Relaxed structures: BiVO4

A uniaxial stress strained BiVO4 along [110]. Positive strain is tensile. The atoms and the rest of the lattice relaxed, so that the only stress is the imposed one.

BiVO4 (I41/a), -1.5% uniaxial strain along [110], relaxed in PBEsol (VASP):
{"group": "C2/c", "cell": {"a": 7.12, "b": 11.635, "c": 5.06, "beta": 134.14}, "sites": [["Bi", "4e", 0, 0.1248, 0.75], ["O", "8f", 0.14, 0.2954, 0.139], ["O", "8f", 0.2497, 0.4539, 0.64], ["V", "4e", 0, 0.3761, 0.25]]}

BiVO4 (I41/a), -0.75% uniaxial strain along [110], relaxed in PBEsol (VASP):
{"group": "C2/c", "cell": {"a": 7.175, "b": 11.602, "c": 5.086, "beta": 134.57}, "sites": [["Bi", "4e", 0, 0.1249, 0.75], ["O", "8f", 0.1401, 0.2955, 0.1397], ["O", "8f", 0.2497, 0.4541, 0.64], ["V", "4e", 0, 0.3756, 0.25]]}

BiVO4 (I41/a), +0.75% uniaxial strain along [110], relaxed in PBEsol (VASP):
{"group": "C2/c", "cell": {"a": 7.213, "b": 11.536, "c": 5.113, "beta": 134.59}, "sites": [["Bi", "4e", 0, 0.375, 0.75], ["O", "8f", 0.14, 0.2046, 0.1404], ["O", "8f", 0.249, 0.0457, 0.6391], ["V", "4e", 0, 0.1245, 0.25]]}

BiVO4 (I41/a), +1.5% uniaxial strain along [110], relaxed in PBEsol (VASP):
{"group": "C2/c", "cell": {"a": 7.197, "b": 11.502, "c": 5.114, "beta": 134.16}, "sites": [["Bi", "4e", 0, 0.3749, 0.75], ["O", "8f", 0.1401, 0.2049, 0.1403], ["O", "8f", 0.2481, 0.0459, 0.638], ["V", "4e", 0, 0.124, 0.25]]}

BiVO4 (I41/a), +1.5% uniaxial strain along [110], other dimensions held, relaxed in PBEsol (VASP):
{"group": "C2/c", "cell": {"a": 7.229, "b": 11.569, "c": 5.15, "beta": 134.57}, "sites": [["Bi", "4e", 0, 0.3755, 0.75], ["O", "8f", 0.1393, 0.2042, 0.1403], ["O", "8f", 0.2491, 0.046, 0.6382], ["V", "4e", 0, 0.1242, 0.25]]}
